Relaxed structures: MgCdZn2O4

One point defect at a time was put into MgCdZn2O4: Mg vacancy; Zn vacancy (site 1 of 2); Zn-on-Cd antisite. The perfect cell has 32 atoms. Its lattice was held, and the atoms relaxed.

MgCdZn2O4 (I-4), relaxed in HSE06:
{"group": "I-4", "cell": {"a": 4.698, "c": 9.323}, "sites": [["Cd", "2d", 0, 0.5, 0.75], ["Mg", "2a", 0, 0, 0], ["O", "8g", 0.2299, 0.7328, 0.116], ["Zn", "2b", 0, 0, 0.5], ["Zn", "2c", 0, 0.5, 0.25]]}

A neutral Mg vacancy in MgCdZn2O4 (I-4), 32-atom cell, spin-polarized, relaxed in HSE06:
{"group": "I-4", "cell": {"a": 6.644, "c": 18.645}, "sites": [["Cd", "8g", 0.2475, 0.2511, 0.874], ["Mg", "2b", 0, 0, 0.5], ["Mg", "2c", 0, 0.5, 0.25], ["Mg", "2d", 0, 0.5, 0.75], ["O", "8g", 0.0138, 0.2457, 0.6965], ["O", "8g", 0.017, 0.756, 0.4398], ["O", "8g", 0.0206, 0.255, 0.1901], ["O", "8g", 0.024, 0.6964, 0.9327], ["Zn", "4e", 0, 0, 0.246], ["Zn", "4f", 0, 0.5, 0.009], ["Zn", "8g", 0.2392, 0.2421, 0.6287]]}

A neutral Mg vacancy in MgCdZn2O4 (I-4), 32-atom cell, spin-polarized, relaxed in PBEsol:
{"group": "I-4", "cell": {"a": 6.627, "c": 18.582}, "sites": [["Cd", "8g", 0.2405, 0.2436, 0.877], ["Mg", "2b", 0, 0, 0.5], ["Mg", "2c", 0, 0.5, 0.25], ["Mg", "2d", 0, 0.5, 0.75], ["O", "8g", 0.0126, 0.2467, 0.6936], ["O", "8g", 0.0157, 0.752, 0.4401], ["O", "8g", 0.0229, 0.2513, 0.1913], ["O", "8g", 0.0286, 0.7165, 0.9368], ["Zn", "4e", 0, 0, 0.249], ["Zn", "4f", 0, 0.5, 0.0043], ["Zn", "8g", 0.2423, 0.2455, 0.6267]]}

A neutral Mg vacancy in MgCdZn2O4 (I-4), 32-atom cell, spin-polarized, relaxed in r2SCAN:
{"group": "I-4", "cell": {"a": 6.634, "c": 18.599}, "sites": [["Cd", "8g", 0.2423, 0.245, 0.8761], ["Mg", "2b", 0, 0, 0.5], ["Mg", "2c", 0, 0.5, 0.25], ["Mg", "2d", 0, 0.5, 0.75], ["O", "8g", 0.0126, 0.2473, 0.6945], ["O", "8g", 0.0166, 0.7541, 0.4402], ["O", "8g", 0.0232, 0.2528, 0.1912], ["O", "8g", 0.0287, 0.7103, 0.9362], ["Zn", "4e", 0, 0, 0.2483], ["Zn", "4f", 0, 0.5, 0.0062], ["Zn", "8g", 0.2406, 0.2438, 0.6275]]}

A neutral Zn vacancy (site 1 of 2) in MgCdZn2O4 (I-4), 32-atom cell, spin-polarized, relaxed in HSE06:
{"group": "I-4", "cell": {"a": 6.644, "c": 18.645}, "sites": [["Cd", "8g", 0.244, 0.2497, 0.6268], ["Mg", "4e", 0, 0, 0.2446], ["Mg", "4f", 0, 0.5, 0.0082], ["O", "8g", 0.0159, 0.7585, 0.6976], ["O", "8g", 0.018, 0.2466, 0.4398], ["O", "8g", 0.0187, 0.7472, 0.1896], ["O", "8g", 0.0229, 0.3104, 0.9306], ["Zn", "2b", 0, 0, 0.5], ["Zn", "2c", 0, 0.5, 0.25], ["Zn", "2d", 0, 0.5, 0.75], ["Zn", "8g", 0.2392, 0.7575, 0.6292]]}

A neutral Zn vacancy (site 1 of 2) in MgCdZn2O4 (I-4), 32-atom cell, spin-polarized, relaxed in PBEsol:
{"group": "I-4", "cell": {"a": 6.627, "c": 18.582}, "sites": [["Cd", "8g", 0.2464, 0.7478, 0.8748], ["Mg", "4e", 0, 0, 0.2462], ["Mg", "4f", 0, 0.5, 0.0062], ["O", "8g", 0.0164, 0.7551, 0.6958], ["O", "8g", 0.0178, 0.2461, 0.4398], ["O", "8g", 0.0204, 0.7466, 0.1906], ["O", "8g", 0.0251, 0.2944, 0.9326], ["Zn", "2b", 0, 0, 0.5], ["Zn", "2c", 0, 0.5, 0.25], ["Zn", "2d", 0, 0.5, 0.75], ["Zn", "8g", 0.2421, 0.7539, 0.6278]]}

A neutral Zn vacancy (site 1 of 2) in MgCdZn2O4 (I-4), 32-atom cell, spin-polarized, relaxed in r2SCAN:
{"group": "I-4", "cell": {"a": 6.634, "c": 18.599}, "sites": [["Cd", "8g", 0.2464, 0.2522, 0.6258], ["Mg", "4e", 0, 0, 0.2457], ["Mg", "4f", 0, 0.5, 0.0072], ["O", "8g", 0.0168, 0.7566, 0.6966], ["O", "8g", 0.0186, 0.2465, 0.44], ["O", "8g", 0.0202, 0.7474, 0.1905], ["O", "8g", 0.0257, 0.3003, 0.9323], ["Zn", "2b", 0, 0, 0.5], ["Zn", "2c", 0, 0.5, 0.25], ["Zn", "2d", 0, 0.5, 0.75], ["Zn", "8g", 0.2412, 0.7557, 0.6284]]}

A neutral Zn-on-Cd antisite in MgCdZn2O4 (I-4), 32-atom cell, relaxed in HSE06:
{"group": "I-4", "cell": {"a": 6.644, "c": 18.645}, "sites": [["Cd", "2a", 0, 0, 0], ["Cd", "2c", 0, 0.5, 0.25], ["Cd", "2d", 0, 0.5, 0.75], ["Mg", "8g", 0.2451, 0.2462, 0.623], ["O", "8g", 0.001, 0.2284, 0.6841], ["O", "8g", 0.0011, 0.749, 0.4392], ["O", "8g", 0.0013, 0.731, 0.9329], ["O", "8g", 0.0018, 0.2358, 0.1801], ["Zn", "2b", 0, 0, 0.5], ["Zn", "4e", 0, 0, 0.2467], ["Zn", "4f", 0, 0.5, 0.5001], ["Zn", "8g", 0.246, 0.7534, 0.623]]}

A neutral Zn-on-Cd antisite in MgCdZn2O4 (I-4), 32-atom cell, relaxed in PBEsol:
{"group": "I-4", "cell": {"a": 6.627, "c": 18.582}, "sites": [["Cd", "2a", 0, 0, 0], ["Cd", "2c", 0, 0.5, 0.25], ["Cd", "2d", 0, 0.5, 0.75], ["Mg", "8g", 0.2448, 0.2458, 0.623], ["O", "8g", 0.0001, 0.73, 0.933], ["O", "8g", 0.0002, 0.2508, 0.4395], ["O", "8g", 0.0004, 0.7727, 0.6842], ["O", "8g", 0.0007, 0.2351, 0.18], ["Zn", "2b", 0, 0, 0.5], ["Zn", "4e", 0, 0, 0.2465], ["Zn", "4f", 0, 0.5, 0.0002], ["Zn", "8g", 0.2461, 0.7536, 0.623]]}

A neutral Zn-on-Cd antisite in MgCdZn2O4 (I-4), 32-atom cell, relaxed in r2SCAN:
{"group": "I-4", "cell": {"a": 6.634, "c": 18.599}, "sites": [["Cd", "2a", 0, 0, 0], ["Cd", "2c", 0, 0.5, 0.25], ["Cd", "2d", 0, 0.5, 0.75], ["Mg", "8g", 0.2447, 0.2458, 0.6229], ["O", "8g", 0.0005, 0.2269, 0.684], ["O", "8g", 0.0007, 0.7491, 0.4394], ["O", "8g", 0.0009, 0.7297, 0.9327], ["O", "8g", 0.0015, 0.235, 0.1796], ["Zn", "2b", 0, 0, 0.5], ["Zn", "4e", 0, 0, 0.2464], ["Zn", "4f", 0, 0.5, 0.0001], ["Zn", "8g", 0.2458, 0.7536, 0.6229]]}
